Relaxed structures: CuNiIrS4

One point defect at a time was put into CuNiIrS4: Cu vacancy; Ni-on-Ir antisite; Cu interstitial. The perfect cell has 28 atoms. Its lattice was held, and the atoms relaxed.

CuNiIrS4 (Imma), relaxed in PBEsol (our DFT code):
{"group": "Imma", "cell": {"a": 6.747, "b": 6.898, "c": 9.577}, "sites": [["Cu", "4e", 0, 0.25, 0.6282], ["Ir", "4a", 0, 0, 0], ["Ni", "4c", 0.25, 0.25, 0.25], ["S", "8h", 0, 0.0274, 0.2438], ["S", "8i", 0.2323, 0.25, 0.0128]]}

CuNiIrS4 (Imma), relaxed in SG4 (VASP):
{"group": "Imma", "cell": {"a": 6.734, "b": 6.901, "c": 9.564}, "sites": [["Cu", "4e", 0, 0.25, 0.6292], ["Ir", "4a", 0, 0, 0], ["Ni", "4c", 0.25, 0.25, 0.25], ["S", "8h", 0, 0.028, 0.2439], ["S", "8i", 0.2324, 0.25, 0.0126]]}

A neutral Cu vacancy in CuNiIrS4 (Imma), 28-atom cell, relaxed in PBEsol (our DFT code):
27
Lattice="-6.7467 0 0 0 -6.8975 0 0 0 9.5774" pbc="T T T"
S -5.203 -1.724 0.125
S -1.544 -1.724 0.125
S 0 -3.281 2.332
S 0 -0.167 2.332
Ni -5.073 -1.724 2.416
Ni -1.674 -1.724 2.416
S -3.373 -3.18 2.465
S -3.373 -0.269 2.465
Cu 0 -5.173 3.573
S -4.956 -1.724 4.68
S -1.791 -1.724 4.68
Ir -3.373 -3.429 4.779
Ir -3.373 -0.019 4.779
S -4.93 -5.173 4.897
S -1.817 -5.173 4.897
Cu 0 -1.724 6.04
S -3.373 -6.71 7.125
S -3.373 -3.637 7.125
S 0 -6.695 7.236
Ni -5.062 -5.173 7.173
Ni -1.684 -5.173 7.173
S 0 -3.652 7.236
Cu -3.373 -1.724 8.376
S -5.137 -5.173 9.43
S -1.609 -5.173 9.43
Ir 0 -6.855 9.565
Ir 0 -3.492 9.565

A neutral Cu vacancy in CuNiIrS4 (Imma), 28-atom cell, relaxed in SG4 (VASP):
27
Lattice="-6.7338 0 0 0 -6.9013 0 0 0 9.5638" pbc="T T T"
S -5.195 -1.725 0.123
S -1.538 -1.725 0.123
S 0 -3.281 2.331
S 0 -0.169 2.331
Ni -5.064 -1.725 2.411
Ni -1.669 -1.725 2.411
S -3.367 -3.177 2.458
S -3.367 -0.273 2.458
Cu 0 -5.176 3.564
S -4.948 -1.725 4.673
S -1.786 -1.725 4.673
Ir -3.367 -3.431 4.771
Ir -3.367 -0.02 4.771
S -4.92 -5.176 4.891
S -1.814 -5.176 4.891
Cu 0 -1.725 6.043
S -3.367 -6.711 7.114
S -3.367 -3.641 7.114
S 0 -6.693 7.225
Ni -5.051 -5.176 7.164
Ni -1.683 -5.176 7.164
S 0 -3.659 7.225
Cu -3.367 -1.725 8.356
S -5.123 -5.176 9.42
S -1.611 -5.176 9.42
Ir 0 -6.856 9.552
Ir 0 -3.496 9.552

A neutral Ni-on-Ir antisite in CuNiIrS4 (Imma), 28-atom cell, relaxed in PBEsol (our DFT code):
{"group": "P2/m", "cell": {"a": 6.898, "b": 6.747, "c": 9.577, "beta": 90.0}, "sites": [["Cu", "2m", 0.2511, 0, 0.6303], ["Cu", "2n", 0.2504, 0.5, 0.8734], ["Ir", "1a", 0, 0, 0], ["Ir", "1f", 0, 0.5, 0.5], ["Ir", "1h", 0.5, 0.5, 0.5], ["Ni", "1d", 0.5, 0, 0], ["Ni", "4o", 0.2528, 0.2468, 0.2481], ["S", "2m", 0.0288, 0, 0.2435], ["S", "2m", 0.477, 0, 0.2355], ["S", "2n", 0.03, 0.5, 0.2554], ["S", "2n", 0.4721, 0.5, 0.2567], ["S", "4o", 0.2502, 0.2669, 0.4858], ["S", "4o", 0.2564, 0.2268, 0.0115]]}

A neutral Ni-on-Ir antisite in CuNiIrS4 (Imma), 28-atom cell, relaxed in SG4 (VASP):
{"group": "P2/m", "cell": {"a": 6.901, "b": 6.734, "c": 9.564, "beta": 90.0}, "sites": [["Cu", "2m", 0.2514, 0, 0.6312], ["Cu", "2n", 0.2502, 0.5, 0.8726], ["Ir", "1a", 0, 0, 0], ["Ir", "1f", 0, 0.5, 0.5], ["Ir", "1h", 0.5, 0.5, 0.5], ["Ni", "1d", 0.5, 0, 0], ["Ni", "4o", 0.2527, 0.2467, 0.248], ["S", "2m", 0.0291, 0, 0.2437], ["S", "2m", 0.4764, 0, 0.2352], ["S", "2n", 0.0306, 0.5, 0.2553], ["S", "2n", 0.4715, 0.5, 0.2565], ["S", "4o", 0.2502, 0.2667, 0.4859], ["S", "4o", 0.2566, 0.2266, 0.0113]]}

A neutral Cu interstitial in CuNiIrS4 (Imma), 28-atom cell, relaxed in PBEsol (our DFT code):
29
Lattice="-6.7467 0 0 0 -6.8975 0 0 0 9.5774" pbc="T T T"
S -5.168 -1.724 0.028
S -1.487 -1.724 0.102
Cu -3.352 -5.173 1.147
S -6.741 -3.27 2.261
Ni -5.066 -1.724 2.278
Ni -1.685 -1.724 2.32
S -6.741 -0.179 2.261
S -3.381 -3.266 2.364
S -3.381 -0.183 2.364
Cu -0.027 -5.173 3.486
S -5.008 -1.724 4.526
S -1.879 -1.724 4.547
Ir -3.409 -6.888 4.692
Ir -3.409 -3.458 4.692
S -4.976 -5.173 4.837
S -1.836 -5.173 4.833
Cu -0.191 -1.724 5.899
Cu -4.786 -1.724 6.785
S -3.383 -6.704 7.062
Ni -5.067 -5.173 7.104
Ni -1.672 -5.173 7.104
S -3.383 -3.642 7.062
S -6.739 -6.724 7.169
S -6.739 -3.622 7.169
Cu -3.238 -1.724 8.466
S -5.152 -5.173 9.371
S -1.547 -5.173 9.369
Ir -6.722 -6.884 9.513
Ir -6.722 -3.463 9.513

A neutral Cu interstitial in CuNiIrS4 (Imma), 28-atom cell, relaxed in SG4 (VASP):
29
Lattice="-6.7338 0 0 0 -6.9013 0 0 0 9.5638" pbc="T T T"
S -5.148 -1.725 0.016
S -1.474 -1.725 0.102
Cu -3.339 -5.176 1.159
S -6.726 -3.269 2.258
Ni -5.055 -1.725 2.27
Ni -1.682 -1.725 2.317
S -6.726 -0.182 2.258
S -3.377 -3.264 2.361
S -3.377 -0.187 2.361
Cu -0.035 -5.176 3.471
S -5.015 -1.725 4.518
S -1.887 -1.725 4.54
Ir -3.415 -6.894 4.688
Ir -3.415 -3.458 4.688
S -4.976 -5.176 4.832
S -1.842 -5.176 4.825
Cu -0.212 -1.725 5.901
Cu -4.786 -1.725 6.778
S -3.372 -6.707 7.056
Ni -5.053 -5.176 7.096
Ni -1.665 -5.176 7.094
S -3.372 -3.645 7.056
S -6.721 -6.727 7.157
S -6.721 -3.625 7.157
Cu -3.212 -1.725 8.439
S -5.132 -5.176 9.36
S -1.538 -5.176 9.357
Ir -6.7 -6.887 9.499
Ir -6.7 -3.465 9.499
